Tetragonal WPtNi from first principles

The starting structure is a calculated one from the Alexandria database (agm003160915).

How was it computed?
Our DFT code relaxed the cell in r2SCAN, with our DFT code's soft PAW datasets, plane waves to 500 eV, Gaussian smearing of 0.1 eV. A copy was also relaxed with the hybrid HSE06 (our DFT code).

Computing times, on virtual CPUs of a shared AMD EPYC server
Method | k-points | One run
r2SCAN (our DFT code) | 13×13×13 | 65 s on 1 CPU
r2SCAN+rVV10 (our DFT code) | 13×13×13 | 34 s on 1 CPU
HSEsol (our DFT code) | 11×11×11 | 53 s on 6 CPUs
HSE06 (our DFT code) | 11×11×11 | 55 s on 6 CPUs
RPA@r2SCAN (VASP) | n/a | not given
PBEsol+DMFT (w2dynamics) | 20×20×20 | not given
One run is the wall time to compute the 3-atom cell from scratch, at fixed geometry with those k-points, plus any analysis of its bands, orbitals and charges, which differs between methods. The RPA's time for a cell covers about twenty starts of its program, on the primitive cell and several k-meshes, which count as one run. DMFT's k-points and times are for primitive cells, which can have fewer atoms, and one run covers its bands and all the iterations of its loop.

The properties listed below are for a state with no moment on Ni. The plasma energy is the unscreened one, from the bands' slopes on the Fermi surface, which was sampled on a fine grid of its own, and not on the k-mesh. It is not the plasmon's energy, which is shifted by transitions between bands. Among metals that have been measured, Drude fits to optical data mostly come within 10% of such values for simple and noble metals. They are up to about 40% lower for transition metals and their compounds, and lower still for strongly correlated ones. The mean over directions is a root mean square. Spin-orbit coupling can matter with Pt and W: in tests on metals with 5d elements, it lowered the plasma energy by 5% typically and 17% at most. The resistivity is only the part that phonons cause in a perfect, ordered crystal, by the Boltzmann equation with harmonic phonons and no thermal expansion. In tests, half of 74 compounds measured 1.1 to 2 times r2SCAN's value, or 1.2 to 2.1 times PBEsol's, in part from their defects. A quarter measured more, carbides often several times as much, and a few about a third less than was computed. Spin-orbit coupling is left out, and can matter with Pt or W: in tests with Ta, W, Re, Ir and Pt, leaving it out put the resistivity 4 to 36% low. The mean over directions is the inverse of the mean conductivity, and is near a polycrystal's value. HSE06 tends to make a metal's bands too wide and its moments too large, so a GGA is often nearer to measurement.

Where are the atoms?
data_WPtNi
_symmetry_space_group_name_H-M 'I4mm'
_symmetry_Int_Tables_number 107
_cell_length_a 2.728
_cell_length_b 2.728
_cell_length_c 11.102
_cell_angle_alpha 90
_cell_angle_beta 90
_cell_angle_gamma 90
loop_
_atom_site_label
_atom_site_fract_x
_atom_site_fract_y
_atom_site_fract_z
Ni1 0 0 0.654
W1 0 0 0.0009
Pt1 0 0 0.322

What does the calculation predict?
Formation energy (eV/atom): r2SCAN gives −0.120, HSE06 gives −0.092
Volume per atom (Å³): r2SCAN gives 13.77, HSE06 gives 13.65
Resistivity from phonons at 300 K (mean over directions), in μΩ cm: r2SCAN gives 16.4
Drude plasma energy (mean over directions), in eV: r2SCAN gives 5.78

It has no band gap in r2SCAN, and the states at the Fermi level are mainly Ni d and W d. It has none in HSEsol or HSE06 either. The force field EAM has no result, as it relaxes the crystal to another structure. Dynamical mean-field theory (PBEsol+DMFT in w2dynamics; U = 8.5 eV and J = 0.93 eV on Ni d) describes the paramagnet at 600 K. Such results depend on U and J. The paramagnet is a Fermi liquid. It has a mass enhancement of 1.2 and no large unscreened d moment.

What is known of its stability?
At 0 K, r2SCAN finds no imaginary vibration in a supercell of 375 atoms. The RPA's numerical error is about 5 meV per atom in a crystal with a clear gap and 15 in one without, or at times three times that, so it doesn't resolve smaller differences. Its formation energies count from magnetic elements whose own energies can be 0.1 to 0.2 eV per atom off. In RPA@r2SCAN (VASP), at the r2SCAN geometry, this crystal's formation energy from the elements is −0.109 eV/atom.